Relaxed structures: Ti6CSb

In Ti6CSb, every Ti atom was replaced by Sc, V, Zr or Hf. Each began in the structure of Ti6CSb, and the atoms and the lattice relaxed within its symmetry.

Ti6CSb (R-3), relaxed in PBEsol:
{"group": "R-3", "cell": {"a": 7.929, "c": 6.97}, "sites": [["C", "3a", 0, 0, 0], ["Sb", "3b", 0, 0, 0.5], ["Ti", "18f", 0.0799, 0.5786, 0.8221]]}

Ti6CSb (R-3), relaxed in HSE06:
{"group": "R-3", "cell": {"a": 7.977, "c": 6.979}, "sites": [["C", "3a", 0, 0, 0], ["Sb", "3b", 0, 0, 0.5], ["Ti", "18f", 0.0784, 0.5716, 0.8197]]}

Ti6CSb (R-3), relaxed in HISS:
{"group": "R-3", "cell": {"a": 7.946, "c": 6.955}, "sites": [["C", "3a", 0, 0, 0], ["Sb", "3b", 0, 0, 0.5], ["Ti", "18f", 0.0782, 0.5712, 0.8197]]}

Sc6CSb (R-3), relaxed in PBEsol:
{"group": "R-3", "cell": {"a": 8.607, "c": 7.677}, "sites": [["C", "3a", 0, 0, 0], ["Sb", "3b", 0, 0, 0.5], ["Sc", "18f", 0.0631, 0.8281, 0.1637]]}

Sc6CSb (R-3), relaxed in HSE06:
{"group": "R-3", "cell": {"a": 8.752, "c": 7.75}, "sites": [["C", "3a", 0, 0, 0], ["Sb", "3b", 0, 0, 0.5], ["Sc", "18f", 0.0639, 0.83, 0.1627]]}

Sc6CSb (R-3), relaxed in HISS:
{"group": "R-3", "cell": {"a": 8.755, "c": 7.764}, "sites": [["C", "3a", 0, 0, 0], ["Sb", "3b", 0, 0, 0.5], ["Sc", "18f", 0.0681, 0.8324, 0.1616]]}

V6CSb (R-3), unstable to distortion according to a learned potential, relaxed in PBEsol:
{"group": "R-3", "cell": {"a": 7.272, "c": 6.82}, "sites": [["C", "3a", 0, 0, 0], ["Sb", "3b", 0, 0, 0.5], ["V", "18f", 0.0388, 0.7981, 0.1679]]}

V6CSb (R-3), unstable to distortion according to a learned potential, relaxed in HSE06:
{"group": "R-3", "cell": {"a": 7.25, "c": 6.836}, "sites": [["C", "3a", 0, 0, 0], ["Sb", "3b", 0, 0, 0.5], ["V", "18f", 0.0339, 0.7943, 0.1682]]}

V6CSb (R-3), unstable to distortion according to a learned potential, relaxed in HISS:
{"group": "R-3", "cell": {"a": 7.215, "c": 6.804}, "sites": [["C", "3a", 0, 0, 0], ["Sb", "3b", 0, 0, 0.5], ["V", "18f", 0.0297, 0.7907, 0.1687]]}

Zr6CSb (R-3), relaxed in PBEsol:
{"group": "R-3", "cell": {"a": 8.592, "c": 7.602}, "sites": [["C", "3a", 0, 0, 0], ["Sb", "3b", 0, 0, 0.5], ["Zr", "18f", 0.0811, 0.5798, 0.8222]]}

Zr6CSb (R-3), relaxed in HSE06:
{"group": "R-3", "cell": {"a": 8.699, "c": 7.638}, "sites": [["C", "3a", 0, 0, 0], ["Sb", "3b", 0, 0, 0.5], ["Zr", "18f", 0.0794, 0.5695, 0.8189]]}

Zr6CSb (R-3), relaxed in HISS:
{"group": "R-3", "cell": {"a": 8.696, "c": 7.638}, "sites": [["C", "3a", 0, 0, 0], ["Sb", "3b", 0, 0, 0.5], ["Zr", "18f", 0.0792, 0.5674, 0.8186]]}

Hf6CSb (R-3), relaxed in PBEsol:
{"group": "R-3", "cell": {"a": 8.503, "c": 7.491}, "sites": [["C", "3a", 0, 0, 0], ["Hf", "18f", 0.0796, 0.5807, 0.8219], ["Sb", "3b", 0, 0, 0.5]]}

Hf6CSb (R-3), relaxed in HSE06:
{"group": "R-3", "cell": {"a": 8.61, "c": 7.547}, "sites": [["C", "3a", 0, 0, 0], ["Hf", "18f", 0.0783, 0.5727, 0.8197], ["Sb", "3b", 0, 0, 0.5]]}

Hf6CSb (R-3), relaxed in HISS:
{"group": "R-3", "cell": {"a": 8.599, "c": 7.528}, "sites": [["C", "3a", 0, 0, 0], ["Hf", "18f", 0.0779, 0.5705, 0.8193], ["Sb", "3b", 0, 0, 0.5]]}

Sc6CSb (R-3), held on the lattice of Ti6CSb, relaxed in r2SCAN:
{"group": "R-3", "cell": {"a": 8.004, "c": 7.022}, "sites": [["C", "3a", 0, 0, 0], ["Sb", "3b", 0, 0, 0.5], ["Sc", "18f", 0.0673, 0.824, 0.1703]]}

Sc6CSb (R-3), held on the lattice of Ti6CSb, relaxed in PBEsol:
{"group": "R-3", "cell": {"a": 7.929, "c": 6.97}, "sites": [["C", "3a", 0, 0, 0], ["Sb", "3b", 0, 0, 0.5], ["Sc", "18f", 0.0626, 0.8195, 0.1711]]}

Sc6CSb (R-3), held on the lattice of Ti6CSb, relaxed in HSE06:
{"group": "R-3", "cell": {"a": 7.978, "c": 6.977}, "sites": [["C", "3a", 0, 0, 0], ["Sb", "3b", 0, 0, 0.5], ["Sc", "18f", 0.0655, 0.8232, 0.171]]}

Sc6CSb (R-3), held on the lattice of Ti6CSb, relaxed in HISS:
{"group": "R-3", "cell": {"a": 7.946, "c": 6.957}, "sites": [["C", "3a", 0, 0, 0], ["Sb", "3b", 0, 0, 0.5], ["Sc", "18f", 0.0678, 0.825, 0.1716]]}
